Relaxed structures: Sn3As4

The crystal structure of Sn3As4 was changed from P63/m to Fd-3m or I-43d. The composition was held, and the atoms and the lattice relaxed within each structure's symmetry.

Sn3As4 (Fd-3m), relaxed in PBE (VASP):
{"group": "Fd-3m", "origin": 2, "cell": {"a": 11.628}, "sites": [["As", "32e", 0.0104, 0.0104, 0.2396], ["Sn", "8b", 0.125, 0.125, 0.625], ["Sn", "16c", 0, 0, 0]]}

Sn3As4 (I-43d), relaxed in PBE (VASP):
{"group": "I-43d", "cell": {"a": 9.283}, "sites": [["As", "16c", 0.0181, 0.0181, 0.0181], ["Sn", "12a", 0, 0.25, 0.375]]}
